Relaxed structures: CdZn3S3Te

A uniaxial stress strained CdZn3S3Te along [1-100]. Positive strain is tensile. Indices refer to the conventional cell of the ordered crystal (P3m1). The atoms and the rest of the lattice relaxed, so that the only stress is the imposed one.

CdZn3S3Te (P3m1), relaxed in HSE06:
{"group": "P3m1", "cell": {"a": 4.044, "c": 13.28}, "sites": [["Cd", "1b", "1/3", "2/3", 0.508], ["S", "1b", "1/3", "2/3", 0.6998], ["S", "1c", "2/3", "1/3", 0.4376], ["S", "1c", "2/3", "1/3", 0.9293], ["Te", "1b", "1/3", "2/3", 0.1806], ["Zn", "1b", "1/3", "2/3", 0.9806], ["Zn", "1c", "2/3", "1/3", 0.2621], ["Zn", "1c", "2/3", "1/3", 0.7521]]}

CdZn3S3Te (P3m1), -1.5% uniaxial strain along [1-100], relaxed in HSE06:
{"group": "Cm", "cell": {"a": 6.9, "b": 4.069, "c": 13.317, "beta": 90.07}, "sites": [["Cd", "2a", 0.3328, 0, 0.5084], ["S", "2a", 0.1695, 0.5, 0.4372], ["S", "2a", 0.1699, 0.5, 0.9291], ["S", "2a", 0.3304, 0, 0.6996], ["Te", "2a", 0.33, 0, 0.1802], ["Zn", "2a", 0.1656, 0.5, 0.7524], ["Zn", "2a", 0.1668, 0.5, 0.2623], ["Zn", "2a", 0.335, 0, 0.9809]]}

CdZn3S3Te (P3m1), -1.5% uniaxial strain along [1-100], relaxed in PBEsol:
{"group": "Cm", "cell": {"a": 6.81, "b": 4.017, "c": 13.177, "beta": 90.07}, "sites": [["Cd", "2a", 0.3328, 0, 0.5093], ["S", "2a", 0.1696, 0.5, 0.4364], ["S", "2a", 0.1704, 0.5, 0.9291], ["S", "2a", 0.3303, 0, 0.7003], ["Te", "2a", 0.3295, 0, 0.1795], ["Zn", "2a", 0.1657, 0.5, 0.7524], ["Zn", "2a", 0.1665, 0.5, 0.2624], ["Zn", "2a", 0.3352, 0, 0.9806]]}

CdZn3S3Te (P3m1), -1.5% uniaxial strain along [1-100], relaxed in r2SCAN:
{"group": "Cm", "cell": {"a": 6.864, "b": 4.048, "c": 13.27, "beta": 90.07}, "sites": [["Cd", "2a", 0.3328, 0, 0.509], ["S", "2a", 0.1696, 0.5, 0.4359], ["S", "2a", 0.17, 0.5, 0.9292], ["S", "2a", 0.3303, 0, 0.7004], ["Te", "2a", 0.3299, 0, 0.1798], ["Zn", "2a", 0.1655, 0.5, 0.7529], ["Zn", "2a", 0.1668, 0.5, 0.2619], ["Zn", "2a", 0.335, 0, 0.981]]}

CdZn3S3Te (P3m1), -0.75% uniaxial strain along [1-100], relaxed in HSE06:
{"group": "Cm", "cell": {"a": 6.953, "b": 4.057, "c": 13.299, "beta": 90.03}, "sites": [["Cd", "2a", 0.333, 0, 0.5082], ["S", "2a", 0.168, 0.5, 0.4374], ["S", "2a", 0.1682, 0.5, 0.9292], ["S", "2a", 0.3319, 0, 0.6997], ["Te", "2a", 0.3318, 0, 0.1804], ["Zn", "2a", 0.1661, 0.5, 0.7522], ["Zn", "2a", 0.1668, 0.5, 0.2622], ["Zn", "2a", 0.3341, 0, 0.9807]]}

CdZn3S3Te (P3m1), -0.75% uniaxial strain along [1-100], relaxed in PBEsol:
{"group": "Cm", "cell": {"a": 6.861, "b": 4.004, "c": 13.159, "beta": 90.03}, "sites": [["Cd", "2a", 0.333, 0, 0.509], ["S", "2a", 0.1681, 0.5, 0.4366], ["S", "2a", 0.1684, 0.5, 0.9293], ["S", "2a", 0.3319, 0, 0.7004], ["Te", "2a", 0.3316, 0, 0.1797], ["Zn", "2a", 0.1662, 0.5, 0.7523], ["Zn", "2a", 0.1667, 0.5, 0.2623], ["Zn", "2a", 0.3341, 0, 0.9805]]}

CdZn3S3Te (P3m1), -0.75% uniaxial strain along [1-100], relaxed in r2SCAN:
{"group": "Cm", "cell": {"a": 6.916, "b": 4.036, "c": 13.252, "beta": 90.03}, "sites": [["Cd", "2a", 0.3331, 0, 0.5087], ["S", "2a", 0.1681, 0.5, 0.4361], ["S", "2a", 0.1683, 0.5, 0.9293], ["S", "2a", 0.3319, 0, 0.7005], ["Te", "2a", 0.3317, 0, 0.18], ["Zn", "2a", 0.1661, 0.5, 0.7527], ["Zn", "2a", 0.1668, 0.5, 0.2617], ["Zn", "2a", 0.3341, 0, 0.9808]]}

CdZn3S3Te (P3m1), +0.75% uniaxial strain along [1-100], relaxed in HSE06:
{"group": "Cm", "cell": {"a": 7.058, "b": 4.033, "c": 13.26, "beta": 90.03}, "sites": [["Cd", "2a", 0.1664, 0.5, 0.5077], ["S", "2a", 0.1653, 0.5, 0.6999], ["S", "2a", 0.3347, 0, 0.4378], ["S", "2a", 0.3348, 0, 0.9295], ["Te", "2a", 0.1652, 0.5, 0.1808], ["Zn", "2a", 0.1675, 0.5, 0.9804], ["Zn", "2a", 0.3327, 0, 0.752], ["Zn", "2a", 0.3335, 0, 0.2619]]}

CdZn3S3Te (P3m1), +0.75% uniaxial strain along [1-100], relaxed in PBEsol:
{"group": "Cm", "cell": {"a": 6.965, "b": 3.979, "c": 13.119, "beta": 90.02}, "sites": [["Cd", "2a", 0.1663, 0.5, 0.5085], ["S", "2a", 0.1653, 0.5, 0.7006], ["S", "2a", 0.3347, 0, 0.4371], ["S", "2a", 0.3349, 0, 0.9295], ["Te", "2a", 0.1651, 0.5, 0.1801], ["Zn", "2a", 0.1674, 0.5, 0.9802], ["Zn", "2a", 0.3328, 0, 0.752], ["Zn", "2a", 0.3335, 0, 0.262]]}

CdZn3S3Te (P3m1), +0.75% uniaxial strain along [1-100], relaxed in r2SCAN:
{"group": "Cm", "cell": {"a": 7.021, "b": 4.011, "c": 13.214, "beta": 90.03}, "sites": [["Cd", "2a", 0.1664, 0.5, 0.5082], ["S", "2a", 0.1653, 0.5, 0.7007], ["S", "2a", 0.3347, 0, 0.4366], ["S", "2a", 0.3349, 0, 0.9295], ["Te", "2a", 0.1651, 0.5, 0.1805], ["Zn", "2a", 0.1675, 0.5, 0.9805], ["Zn", "2a", 0.3327, 0, 0.7524], ["Zn", "2a", 0.3335, 0, 0.2615]]}

CdZn3S3Te (P3m1), +1.5% uniaxial strain along [1-100], relaxed in HSE06:
{"group": "Cm", "cell": {"a": 7.11, "b": 4.022, "c": 13.239, "beta": 90.06}, "sites": [["Cd", "2a", 0.1662, 0.5, 0.5075], ["S", "2a", 0.164, 0.5, 0.7], ["S", "2a", 0.3359, 0, 0.438], ["S", "2a", 0.3362, 0, 0.9296], ["Te", "2a", 0.1637, 0.5, 0.181], ["Zn", "2a", 0.1683, 0.5, 0.9803], ["Zn", "2a", 0.3321, 0, 0.7518], ["Zn", "2a", 0.3336, 0, 0.2618]]}

CdZn3S3Te (P3m1), +1.5% uniaxial strain along [1-100], relaxed in PBEsol:
{"group": "Cm", "cell": {"a": 7.017, "b": 3.968, "c": 13.098, "beta": 90.06}, "sites": [["Cd", "2a", 0.1662, 0.5, 0.5083], ["S", "2a", 0.1638, 0.5, 0.7007], ["S", "2a", 0.336, 0, 0.4373], ["S", "2a", 0.3365, 0, 0.9297], ["Te", "2a", 0.1635, 0.5, 0.1804], ["Zn", "2a", 0.1684, 0.5, 0.98], ["Zn", "2a", 0.3321, 0, 0.7518], ["Zn", "2a", 0.3334, 0, 0.2618]]}

CdZn3S3Te (P3m1), +1.5% uniaxial strain along [1-100], relaxed in r2SCAN:
{"group": "Cm", "cell": {"a": 7.073, "b": 4.0, "c": 13.193, "beta": 90.06}, "sites": [["Cd", "2a", 0.1662, 0.5, 0.508], ["S", "2a", 0.1639, 0.5, 0.7008], ["S", "2a", 0.3361, 0, 0.4368], ["S", "2a", 0.3363, 0, 0.9297], ["Te", "2a", 0.1636, 0.5, 0.1807], ["Zn", "2a", 0.1684, 0.5, 0.9804], ["Zn", "2a", 0.332, 0, 0.7523], ["Zn", "2a", 0.3335, 0, 0.2613]]}

CdZn3S3Te (P3m1), +1.5% uniaxial strain along [1-100], other dimensions held, relaxed in HSE06:
{"group": "Cm", "cell": {"a": 7.11, "b": 4.044, "c": 13.28, "beta": 90.0}, "sites": [["Cd", "2a", 0.1662, 0.5, 0.4927], ["S", "2a", 0.1649, 0.5, 0.3002], ["S", "2a", 0.3352, 0, 0.562], ["S", "2a", 0.3353, 0, 0.0705], ["Te", "2a", 0.1646, 0.5, 0.8188], ["Zn", "2a", 0.1678, 0.5, 0.0196], ["Zn", "2a", 0.3324, 0, 0.2481], ["Zn", "2a", 0.3335, 0, 0.7382]]}

CdZn3S3Te (P3m1), +1.5% uniaxial strain along [1-100], other dimensions held, relaxed in PBEsol:
{"group": "Cm", "cell": {"a": 7.017, "b": 3.991, "c": 13.14, "beta": 90.0}, "sites": [["Cd", "2a", 0.1662, 0.5, 0.4919], ["S", "2a", 0.1647, 0.5, 0.2994], ["S", "2a", 0.3353, 0, 0.5627], ["S", "2a", 0.3356, 0, 0.0704], ["Te", "2a", 0.1645, 0.5, 0.8194], ["Zn", "2a", 0.1679, 0.5, 0.0198], ["Zn", "2a", 0.3325, 0, 0.2481], ["Zn", "2a", 0.3334, 0, 0.7382]]}

CdZn3S3Te (P3m1), +1.5% uniaxial strain along [1-100], other dimensions held, relaxed in r2SCAN:
{"group": "Cm", "cell": {"a": 7.073, "b": 4.023, "c": 13.234, "beta": 90.0}, "sites": [["Cd", "2a", 0.1662, 0.5, 0.4922], ["S", "2a", 0.1648, 0.5, 0.2993], ["S", "2a", 0.3353, 0, 0.5633], ["S", "2a", 0.3354, 0, 0.0704], ["Te", "2a", 0.1646, 0.5, 0.8191], ["Zn", "2a", 0.1679, 0.5, 0.0195], ["Zn", "2a", 0.3324, 0, 0.2476], ["Zn", "2a", 0.3334, 0, 0.7387]]}
